Relaxed structures: Zr6CuSb2

The amount of In in Zr6CuSb2 was varied, by putting it in place of one Sb atom in cells of 27 and 18 atoms. In each cell the atoms and the lattice relaxed.

Zr6CuSb2 (P-62m), relaxed in r2SCAN:
{"group": "P-62m", "cell": {"a": 7.729, "c": 3.765}, "sites": [["Cu", "1a", 0, 0, 0], ["Sb", "2d", "1/3", "2/3", 0.5], ["Zr", "3f", 0, 0.5966, 0], ["Zr", "3g", 0, 0.2422, 0.5]]}

Zr6CuSb2 (P-62m), relaxed in PBEsol:
{"group": "P-62m", "cell": {"a": 7.663, "c": 3.708}, "sites": [["Cu", "1a", 0, 0, 0], ["Sb", "2d", "1/3", "2/3", 0.5], ["Zr", "3f", 0, 0.5971, 0], ["Zr", "3g", 0, 0.244, 0.5]]}

Zr6CuSb2 (P-62m), relaxed in HSE06:
{"group": "P-62m", "cell": {"a": 7.722, "c": 3.735}, "sites": [["Cu", "1a", 0, 0, 0], ["Sb", "2d", "1/3", "2/3", 0.5], ["Zr", "3f", 0, 0.5958, 0], ["Zr", "3g", 0, 0.2437, 0.5]]}

Zr6CuSb2 (P-62m), relaxed in HSE03:
{"group": "P-62m", "cell": {"a": 7.725, "c": 3.74}, "sites": [["Cu", "1a", 0, 0, 0], ["Sb", "2d", "1/3", "2/3", 0.5], ["Zr", "3f", 0, 0.5958, 0], ["Zr", "3g", 0, 0.2438, 0.5]]}

In substituting for Sb in Zr6CuSb2 (P-62m), 16.7% In, relaxed in r2SCAN:
{"group": "R3", "cell": {"a": 13.434, "c": 11.241}, "sites": [["Cu", "9b", 0.0009, 0.3337, 0.3334], ["In", "3a", 0, 0, 0.1665], ["Sb", "3a", 0, 0, 0.4959], ["Sb", "3a", 0, 0, 0.8375], ["Sb", "9b", 0.0001, 0.6663, 0.1667], ["Zr", "9b", 0.0641, 0.867, 0.6669], ["Zr", "9b", 0.0663, 0.8643, 0.9999], ["Zr", "9b", 0.0664, 0.8645, 0.3331], ["Zr", "9b", 0.1617, 0.4143, 0.5011], ["Zr", "9b", 0.1621, 0.4149, 0.8329], ["Zr", "9b", 0.1623, 0.415, 0.166]]}

In substituting for Sb in Zr6CuSb2 (P-62m), 16.7% In, relaxed in PBEsol:
{"group": "R3", "cell": {"a": 13.313, "c": 11.074}, "sites": [["Cu", "9b", 0.001, 0.3338, 0.3334], ["In", "3a", 0, 0, 0.1665], ["Sb", "3a", 0, 0, 0.4962], ["Sb", "3a", 0, 0, 0.8372], ["Sb", "9b", 0, 0.6664, 0.1667], ["Zr", "9b", 0.0644, 0.867, 0.6669], ["Zr", "9b", 0.0666, 0.8644, 0.9995], ["Zr", "9b", 0.0667, 0.8646, 0.3336], ["Zr", "9b", 0.1628, 0.4149, 0.5012], ["Zr", "9b", 0.1633, 0.4156, 0.833], ["Zr", "9b", 0.1634, 0.4155, 0.1659]]}

In substituting for Sb in Zr6CuSb2 (P-62m), 16.7% In, relaxed in HSE06:
{"group": "R3", "cell": {"a": 13.429, "c": 11.151}, "sites": [["Cu", "9b", 0.0012, 0.3336, 0.6666], ["In", "3a", 0, 0, 0.4997], ["Sb", "3a", 0, 0, 0.171], ["Sb", "3a", 0, 0, 0.8292], ["Sb", "9b", 0.0002, 0.6664, 0.5], ["Zr", "9b", 0.0638, 0.867, 0.0005], ["Zr", "9b", 0.0661, 0.8639, 0.3328], ["Zr", "9b", 0.0662, 0.8643, 0.6667], ["Zr", "9b", 0.1628, 0.4148, 0.835], ["Zr", "9b", 0.1631, 0.4154, 0.1659], ["Zr", "9b", 0.1635, 0.4157, 0.4991]]}

In substituting for Sb in Zr6CuSb2 (P-62m), 16.7% In, relaxed in HSE03:
{"group": "R3", "cell": {"a": 13.434, "c": 11.166}, "sites": [["Cu", "9b", 0.0011, 0.3337, 0.3333], ["In", "3a", 0, 0, 0.1664], ["Sb", "3a", 0, 0, 0.4959], ["Sb", "3a", 0, 0, 0.8376], ["Sb", "9b", 0.0002, 0.6664, 0.1666], ["Zr", "9b", 0.0637, 0.8669, 0.6671], ["Zr", "9b", 0.066, 0.8639, 0.9995], ["Zr", "9b", 0.0661, 0.8642, 0.3334], ["Zr", "9b", 0.1628, 0.4148, 0.5015], ["Zr", "9b", 0.1631, 0.4153, 0.8326], ["Zr", "9b", 0.1634, 0.4157, 0.1659]]}

In substituting for Sb in Zr6CuSb2 (P-62m), 25% In, relaxed in r2SCAN:
{"group": "P-6", "cell": {"a": 7.777, "c": 7.46}, "sites": [["Cu", "2i", "2/3", "1/3", 0.2502], ["In", "1a", 0, 0, 0], ["Sb", "1b", 0, 0, 0.5], ["Sb", "1c", "1/3", "2/3", 0], ["Sb", "1d", "1/3", "2/3", 0.5], ["Zr", "3j", 0.4215, 0.3308, 0], ["Zr", "3k", 0.4223, 0.3332, 0.5], ["Zr", "6l", 0.069, 0.3359, 0.2516]]}

In substituting for Sb in Zr6CuSb2 (P-62m), 25% In, relaxed in PBEsol:
{"group": "P-6", "cell": {"a": 7.705, "c": 7.354}, "sites": [["Cu", "2i", "2/3", "1/3", 0.2501], ["In", "1a", 0, 0, 0], ["Sb", "1b", 0, 0, 0.5], ["Sb", "1c", "1/3", "2/3", 0], ["Sb", "1d", "1/3", "2/3", 0.5], ["Zr", "3j", 0.4197, 0.3308, 0], ["Zr", "3k", 0.4204, 0.333, 0.5], ["Zr", "6l", 0.0688, 0.3361, 0.2519]]}

In substituting for Sb in Zr6CuSb2 (P-62m), 25% In, relaxed in HSE06:
{"group": "P-6", "cell": {"a": 7.764, "c": 7.428}, "sites": [["Cu", "2i", "2/3", "1/3", 0.2502], ["In", "1a", 0, 0, 0], ["Sb", "1b", 0, 0, 0.5], ["Sb", "1c", "1/3", "2/3", 0], ["Sb", "1d", "1/3", "2/3", 0.5], ["Zr", "3j", 0.4206, 0.3308, 0], ["Zr", "3k", 0.4211, 0.3331, 0.5], ["Zr", "6l", 0.0697, 0.3362, 0.2522]]}

In substituting for Sb in Zr6CuSb2 (P-62m), 25% In, relaxed in HSE03:
{"group": "P-6", "cell": {"a": 7.77, "c": 7.43}, "sites": [["Cu", "2i", "2/3", "1/3", 0.2502], ["In", "1a", 0, 0, 0], ["Sb", "1b", 0, 0, 0.5], ["Sb", "1c", "1/3", "2/3", 0], ["Sb", "1d", "1/3", "2/3", 0.5], ["Zr", "3j", 0.4205, 0.3309, 0], ["Zr", "3k", 0.4209, 0.333, 0.5], ["Zr", "6l", 0.0699, 0.3363, 0.2522]]}
